Relaxed structures: Ag3Hg2In3Te8

In Ag3Hg2In3Te8, a fraction x of the Te atoms was replaced by Se. Every composition used one cell of 16 atoms with 8 of these sites, and the atoms and the lattice relaxed.

Ag3Hg2In3Te8 (P-4), relaxed in r2SCAN:
{"group": "P-4", "cell": {"a": 6.531, "c": 12.914}, "sites": [["Ag", "1a", 0, 0, 0], ["Ag", "2g", 0, 0.5, 0.2459], ["Hg", "1b", 0, 0, 0.5], ["Hg", "1d", 0.5, 0.5, 0.5], ["In", "1c", 0.5, 0.5, 0], ["In", "2g", 0, 0.5, 0.7509], ["Te", "4h", 0.2461, 0.748, 0.371], ["Te", "4h", 0.2472, 0.2481, 0.1237]]}

Ag3Hg2In3Te8 (P-4), relaxed in PBEsol:
{"group": "P-4", "cell": {"a": 6.456, "c": 12.817}, "sites": [["Ag", "1a", 0, 0, 0], ["Ag", "2g", 0, 0.5, 0.2461], ["Hg", "1b", 0, 0, 0.5], ["Hg", "1d", 0.5, 0.5, 0.5], ["In", "1c", 0.5, 0.5, 0], ["In", "2g", 0, 0.5, 0.751], ["Te", "4h", 0.2416, 0.2483, 0.1237], ["Te", "4h", 0.2436, 0.7451, 0.371]]}

Ag3Hg2In3Te8 (P-4), relaxed in r2SCAN+D4:
{"group": "P-4", "cell": {"a": 6.502, "c": 12.857}, "sites": [["Ag", "1a", 0, 0, 0], ["Ag", "2g", 0, 0.5, 0.2458], ["Hg", "1b", 0, 0, 0.5], ["Hg", "1d", 0.5, 0.5, 0.5], ["In", "1c", 0.5, 0.5, 0], ["In", "2g", 0, 0.5, 0.7507], ["Te", "4h", 0.2458, 0.7476, 0.371], ["Te", "4h", 0.2469, 0.248, 0.1237]]}

Ag3Hg2In3Te8 (P-4), relaxed in HSE06:
{"group": "P-4", "cell": {"a": 6.539, "c": 12.903}, "sites": [["Ag", "1a", 0, 0, 0], ["Ag", "2g", 0, 0.5, 0.2465], ["Hg", "1b", 0, 0, 0.5], ["Hg", "1d", 0.5, 0.5, 0.5], ["In", "1c", 0.5, 0.5, 0], ["In", "2g", 0, 0.5, 0.7506], ["Te", "4h", 0.2475, 0.7495, 0.3718], ["Te", "4h", 0.2481, 0.7502, 0.8761]]}

Ag3Hg2In3Te8 (P-4), relaxed in HISS:
{"group": "P-4", "cell": {"a": 6.508, "c": 12.818}, "sites": [["Ag", "1a", 0, 0, 0], ["Ag", "2g", 0, 0.5, 0.2468], ["Hg", "1b", 0, 0, 0.5], ["Hg", "1d", 0.5, 0.5, 0.5], ["In", "1c", 0.5, 0.5, 0], ["In", "2g", 0, 0.5, 0.7504], ["Te", "4h", 0.248, 0.7481, 0.876], ["Te", "4h", 0.2485, 0.7506, 0.3724]]}

Ag3Hg2In3Te6Se2 (P1), relaxed in PBEsol:
16
Lattice="6.3669 -0.0043 0.0147 -0.0043 6.3578 0.0134 0.0291 0.0264 12.6022" pbc="T T T"
In 3.188 3.114 0.042
Ag 0.117 0.049 0.085
Se 1.647 1.573 1.558
Te 4.844 4.767 1.589
Ag 0.111 3.1 3.022
In 3.164 0.05 3.108
Te 4.819 1.662 4.686
Te 1.517 4.772 4.685
Hg 3.155 3.201 6.347
Hg 6.364 0.045 6.381
Se 1.573 1.619 7.895
Te 4.719 4.829 8.011
Ag 3.054 0.138 9.443
In 0.05 3.12 9.43
Te 4.821 1.468 11.062
Te 1.603 4.794 11.057

Ag3Hg2In3Te6Se2 (P1), relaxed in r2SCAN+D4:
16
Lattice="6.417 -0.0079 0.017 -0.0079 6.403 0.0121 0.0337 0.024 12.6212" pbc="T T T"
In 3.226 3.132 0.034
Ag 0.127 0.05 0.096
Se 1.714 1.582 1.556
Te 4.849 4.796 1.597
Ag 0.119 3.11 3.014
In 3.19 0.046 3.117
Te 4.853 1.646 4.696
Te 1.529 4.826 4.691
Hg 3.204 3.249 6.328
Hg 6.401 0.025 6.418
Se 1.567 1.663 7.884
Te 4.758 4.846 8.05
In 0.053 3.13 9.439
Ag 3.037 0.16 9.463
Te 4.867 1.488 11.076
Te 1.613 4.781 11.079

Ag3Hg2In3Te6Se2 (P1), relaxed in HSE06:
16
Lattice="6.4561 -0.0051 0.0157 -0.0051 6.4387 0.0121 0.0312 0.0241 12.6758" pbc="T T T"
In 3.233 3.145 0.045
Ag 0.12 0.046 0.079
Se 1.725 1.593 1.574
Te 4.858 4.827 1.595
In 3.212 0.051 3.123
Ag 0.106 3.15 3.056
Te 4.856 1.654 4.725
Te 1.564 4.869 4.722
Hg 6.453 0.05 6.419
Hg 3.198 3.247 6.379
Se 1.564 1.668 7.934
Te 4.821 4.859 8.042
Ag 3.099 0.125 9.491
In 0.051 3.156 9.484
Te 4.89 1.53 11.123
Te 1.63 4.794 11.123

Ag3Hg2In3Te6Se2 (P1), relaxed in HISS:
16
Lattice="6.4281 -0.006 0.0162 -0.006 6.4078 0.0124 0.0323 0.0247 12.588" pbc="T T T"
In 3.22 3.128 0.046
Ag 0.124 0.049 0.08
Se 1.735 1.586 1.567
Te 4.824 4.804 1.585
Ag 0.107 3.135 3.038
In 3.2 0.05 3.104
Te 4.826 1.642 4.701
Te 1.565 4.854 4.697
Hg 3.178 3.228 6.339
Hg 6.427 0.052 6.371
Se 1.547 1.668 7.874
Te 4.808 4.829 7.976
Ag 3.086 0.121 9.417
In 0.048 3.143 9.417
Te 4.868 1.533 11.045
Te 1.623 4.757 11.046

Ag3Hg2In3Te4Se4 (P2), relaxed in PBEsol:
{"group": "P2", "cell": {"a": 6.248, "b": 12.39, "c": 6.291, "beta": 90.07}, "sites": [["Ag", "1a", 0, 0.9852, 0], ["Ag", "1b", 0, 0.257, 0.5], ["Ag", "1c", 0.5, 0.7679, 0], ["Hg", "1a", 0, 0.4889, 0], ["Hg", "1d", 0.5, 0.4953, 0.5], ["In", "1b", 0, 0.7566, 0.5], ["In", "1c", 0.5, 0.2547, 0], ["In", "1d", 0.5, 0.9955, 0.5], ["Se", "2e", 0.2492, 0.8764, 0.7432], ["Se", "2e", 0.2518, 0.3702, 0.7494], ["Te", "2e", 0.2352, 0.1232, 0.246], ["Te", "2e", 0.2558, 0.6298, 0.2376]]}

Ag3Hg2In3Te4Se4 (P2), relaxed in r2SCAN+D4:
{"group": "P2", "cell": {"a": 6.299, "b": 12.357, "c": 6.356, "beta": 90.05}, "sites": [["Ag", "1a", 0, 0.0174, 0], ["Ag", "1b", 0, 0.7425, 0.5], ["Ag", "1c", 0.5, 0.2304, 0], ["Hg", "1a", 0, 0.5139, 0], ["Hg", "1d", 0.5, 0.5013, 0.5], ["In", "1b", 0, 0.2437, 0.5], ["In", "1c", 0.5, 0.7452, 0], ["In", "1d", 0.5, 0.0031, 0.5], ["Se", "2e", 0.2499, 0.1238, 0.2649], ["Se", "2e", 0.2567, 0.6299, 0.2486], ["Te", "2e", 0.2387, 0.8772, 0.7553], ["Te", "2e", 0.2517, 0.3703, 0.7626]]}

Ag3Hg2In3Te4Se4 (P2), relaxed in HSE06:
{"group": "P2", "cell": {"a": 6.336, "b": 12.43, "c": 6.389, "beta": 90.08}, "sites": [["Ag", "1a", 0, 0.0134, 0], ["Ag", "1b", 0, 0.7429, 0.5], ["Ag", "1c", 0.5, 0.2344, 0], ["Hg", "1a", 0, 0.51, 0], ["Hg", "1d", 0.5, 0.5047, 0.5], ["In", "1b", 0, 0.2426, 0.5], ["In", "1c", 0.5, 0.7448, 0], ["In", "1d", 0.5, 0.0049, 0.5], ["Se", "2e", 0.2494, 0.124, 0.2654], ["Se", "2e", 0.2564, 0.629, 0.2444], ["Te", "2e", 0.2437, 0.8768, 0.7535], ["Te", "2e", 0.251, 0.3714, 0.7569]]}

Ag3Hg2In3Te4Se4 (P2), relaxed in HISS:
{"group": "P2", "cell": {"a": 6.305, "b": 12.333, "c": 6.365, "beta": 90.12}, "sites": [["Ag", "1a", 0, 0.0139, 0], ["Ag", "1b", 0, 0.7418, 0.5], ["Ag", "1c", 0.5, 0.2344, 0], ["Hg", "1a", 0, 0.5097, 0], ["Hg", "1d", 0.5, 0.505, 0.5], ["In", "1b", 0, 0.2427, 0.5], ["In", "1c", 0.5, 0.7448, 0], ["In", "1d", 0.5, 0.0048, 0.5], ["Se", "2e", 0.2495, 0.1242, 0.268], ["Se", "2e", 0.2578, 0.6284, 0.2427], ["Te", "2e", 0.2454, 0.8768, 0.7533], ["Te", "2e", 0.2501, 0.372, 0.7556]]}

Ag3Hg2In3Te2Se6 (P1), relaxed in PBEsol:
16
Lattice="6.1916 0.0049 0.013 0.0049 6.1585 -0.0178 0.0256 -0.0351 12.1699" pbc="T T T"
In 3.163 3.096 0.019
Ag 6.139 0.157 0.125
Se 1.661 1.54 1.509
Se 4.705 4.633 1.494
Ag 6.068 2.894 2.888
In 3.175 0.005 3.007
Te 1.466 4.515 4.428
Se 4.668 1.483 4.555
Hg 3.113 3.036 6.101
Hg 6.199 6.133 6.155
Se 1.549 1.502 7.67
Se 4.631 4.584 7.663
Ag 3.187 0.062 9.126
In 6.169 3.036 9.113
Se 4.689 1.53 10.674
Te 1.548 4.706 10.668

Ag3Hg2In3Te2Se6 (P1), relaxed in r2SCAN+D4:
16
Lattice="6.2507 0.0038 0.0116 0.0038 6.1958 -0.0199 0.0231 -0.0394 12.1493" pbc="T T T"
In 3.196 3.136 -0.001
Ag 6.186 0.209 0.167
Se 1.751 1.558 1.508
Se 4.722 4.657 1.492
Ag 6.085 2.834 2.85
In 3.212 6.185 2.99
Te 1.458 4.54 4.385
Se 4.696 1.437 4.572
Hg 3.146 3.082 6.041
Hg 0.058 6.147 6.166
Se 4.688 4.59 7.643
Se 1.56 1.551 7.656
Ag 3.205 0.049 9.114
In 6.224 3.055 9.093
Se 4.729 1.573 10.649
Te 1.532 4.721 10.665

Ag3Hg2In3Te2Se6 (P1), relaxed in HSE06:
16
Lattice="6.2815 0.0006 0.0126 0.0007 6.2437 -0.0173 0.0252 -0.0344 12.2256" pbc="T T T"
In 3.208 3.133 0.025
Ag 6.231 0.135 0.106
Se 1.732 1.558 1.513
Se 4.713 4.692 1.509
Ag 6.177 2.951 2.931
In 3.218 0.01 3.012
Te 1.525 4.615 4.475
Se 4.703 1.474 4.581
Hg 3.157 3.067 6.133
Hg 6.271 6.213 6.175
Se 1.522 1.548 7.691
Se 4.724 4.612 7.687
Ag 3.226 0.066 9.159
In 6.255 3.078 9.154
Se 4.756 1.605 10.723
Te 1.578 4.715 10.713

Ag3Hg2In3Te2Se6 (P1), relaxed in HISS:
16
Lattice="6.2553 -0.0011 0.0129 -0.001 6.2133 -0.0174 0.0258 -0.0348 12.1326" pbc="T T T"
In 3.195 3.118 0.024
Ag 6.204 0.134 0.108
Se 1.742 1.548 1.502
Se 4.679 4.666 1.501
Ag 6.157 2.933 2.912
In 3.204 0.006 2.991
Te 1.524 4.599 4.451
Se 4.672 1.459 4.553
Hg 3.14 3.047 6.091
Hg 6.236 6.185 6.123
Se 1.503 1.545 7.626
Se 4.713 4.577 7.621
Ag 3.217 0.066 9.079
In 6.23 3.063 9.083
Se 4.737 1.61 10.64
Te 1.573 4.682 10.63

Ag3Hg2In3Se8 (P-4), relaxed in PBEsol:
{"group": "P-4", "cell": {"a": 6.083, "c": 11.965}, "sites": [["Ag", "1a", 0, 0, 0], ["Ag", "2g", 0, 0.5, 0.2439], ["Hg", "1b", 0, 0, 0.5], ["Hg", "1d", 0.5, 0.5, 0.5], ["In", "1c", 0.5, 0.5, 0], ["In", "2g", 0, 0.5, 0.7512], ["Se", "4h", 0.2468, 0.7486, 0.3695], ["Se", "4h", 0.2476, 0.7495, 0.8768]]}

Ag3Hg2In3Se8 (P-4), relaxed in r2SCAN+D4:
{"group": "P-4", "cell": {"a": 6.132, "c": 11.949}, "sites": [["Ag", "1a", 0, 0, 0], ["Ag", "2g", 0, 0.5, 0.2431], ["Hg", "1b", 0, 0, 0.5], ["Hg", "1d", 0.5, 0.5, 0.5], ["In", "1c", 0.5, 0.5, 0], ["In", "2g", 0, 0.5, 0.7509], ["Se", "4h", 0.2472, 0.7431, 0.8769], ["Se", "4h", 0.2484, 0.2495, 0.6305]]}

Ag3Hg2In3Se8 (P-4), relaxed in HSE06:
{"group": "P-4", "cell": {"a": 6.168, "c": 12.011}, "sites": [["Ag", "1a", 0, 0, 0], ["Ag", "2g", 0, 0.5, 0.2452], ["Hg", "1b", 0, 0, 0.5], ["Hg", "1d", 0.5, 0.5, 0.5], ["In", "1c", 0.5, 0.5, 0], ["In", "2g", 0, 0.5, 0.7514], ["Se", "4h", 0.2456, 0.2521, 0.6293], ["Se", "4h", 0.248, 0.7407, 0.8767]]}

Ag3Hg2In3Se8 (P-4), relaxed in HISS:
{"group": "P-4", "cell": {"a": 6.141, "c": 11.912}, "sites": [["Ag", "1a", 0, 0, 0], ["Ag", "2g", 0, 0.5, 0.2457], ["Hg", "1b", 0, 0, 0.5], ["Hg", "1d", 0.5, 0.5, 0.5], ["In", "1c", 0.5, 0.5, 0], ["In", "2g", 0, 0.5, 0.7513], ["Se", "4h", 0.2442, 0.2535, 0.6287], ["Se", "4h", 0.248, 0.7383, 0.8765]]}
